Relaxed structures: Cu3AgZn2Si2Te8

In Cu3AgZn2Si2Te8, every Te atom was replaced by S or Se. Each began in the structure of Cu3AgZn2Si2Te8, and the atoms and the lattice relaxed within its symmetry.

Cu3AgZn2Si2Te8 (C2), relaxed in HSE06 (VASP):
{"group": "C2", "cell": {"a": 8.53, "b": 12.154, "c": 8.534, "beta": 90.01}, "sites": [["Ag", "2b", 0, 0.9998, 0.5], ["Cu", "2a", 0, 0.5005, 0], ["Cu", "2a", 0, 0.9967, 0], ["Cu", "2b", 0, 0.5034, 0.5], ["Si", "4c", 0.2488, 0.25, 0.7538], ["Te", "4c", 0.0102, 0.1271, 0.763], ["Te", "4c", 0.012, 0.623, 0.2491], ["Te", "4c", 0.2384, 0.3703, 0.5117], ["Te", "4c", 0.2495, 0.8793, 0.0108], ["Zn", "4c", 0.2487, 0.7501, 0.7532]]}

Cu3AgZn2Si2S8 (C2), relaxed in PBEsol (VASP):
{"group": "C2", "cell": {"a": 7.401, "b": 10.627, "c": 7.406, "beta": 90.02}, "sites": [["Ag", "2b", 0, 0.9998, 0.5], ["Cu", "2a", 0, 0.5005, 0], ["Cu", "2a", 0, 0.9947, 0], ["Cu", "2b", 0, 0.5052, 0.5], ["S", "4c", 0.0142, 0.1322, 0.7681], ["S", "4c", 0.0174, 0.6271, 0.2487], ["S", "4c", 0.2336, 0.3647, 0.5164], ["S", "4c", 0.2497, 0.8758, 0.0155], ["Si", "4c", 0.2479, 0.25, 0.7543], ["Zn", "4c", 0.2476, 0.7501, 0.7533]]}

Cu3AgZn2Si2S8 (C2), relaxed in r2SCAN (VASP):
{"group": "C2", "cell": {"a": 7.432, "b": 10.745, "c": 7.439, "beta": 90.02}, "sites": [["Ag", "2b", 0, 0.0002, 0.5], ["Cu", "2a", 0, 0.5001, 0], ["Cu", "2a", 0, 0.995, 0], ["Cu", "2b", 0, 0.5051, 0.5], ["S", "4c", 0.0156, 0.1342, 0.7688], ["S", "4c", 0.0192, 0.6287, 0.2487], ["S", "4c", 0.2336, 0.3625, 0.5177], ["S", "4c", 0.2491, 0.8743, 0.0172], ["Si", "4c", 0.2477, 0.2501, 0.7543], ["Zn", "4c", 0.2474, 0.75, 0.754]]}

Cu3AgZn2Si2Se8 (C2), relaxed in PBEsol (VASP):
{"group": "C2", "cell": {"a": 7.831, "b": 11.194, "c": 7.841, "beta": 90.01}, "sites": [["Ag", "2b", 0, 0.9995, 0.5], ["Cu", "2a", 0, 0.5006, 0], ["Cu", "2a", 0, 0.995, 0], ["Cu", "2b", 0, 0.5053, 0.5], ["Se", "4c", 0.0112, 0.1292, 0.7662], ["Se", "4c", 0.0138, 0.6243, 0.2487], ["Se", "4c", 0.2347, 0.3679, 0.5126], ["Se", "4c", 0.25, 0.8782, 0.0124], ["Si", "4c", 0.248, 0.2501, 0.7535], ["Zn", "4c", 0.2477, 0.7501, 0.7538]]}

Cu3AgZn2Si2Se8 (C2), relaxed in r2SCAN (VASP):
{"group": "C2", "cell": {"a": 7.857, "b": 11.322, "c": 7.865, "beta": 90.01}, "sites": [["Ag", "2a", 0, 0.5, 0], ["Cu", "2a", 0, 0.9954, 0], ["Cu", "2b", 0, 0.5055, 0.5], ["Cu", "2b", 0, 0.9985, 0.5], ["Se", "4c", 0.0132, 0.369, 0.7328], ["Se", "4c", 0.0152, 0.8737, 0.251], ["Se", "4c", 0.2348, 0.1343, 0.9858], ["Se", "4c", 0.25, 0.6233, 0.4862], ["Si", "4c", 0.2481, 0.2497, 0.7462], ["Zn", "4c", 0.2486, 0.7504, 0.746]]}
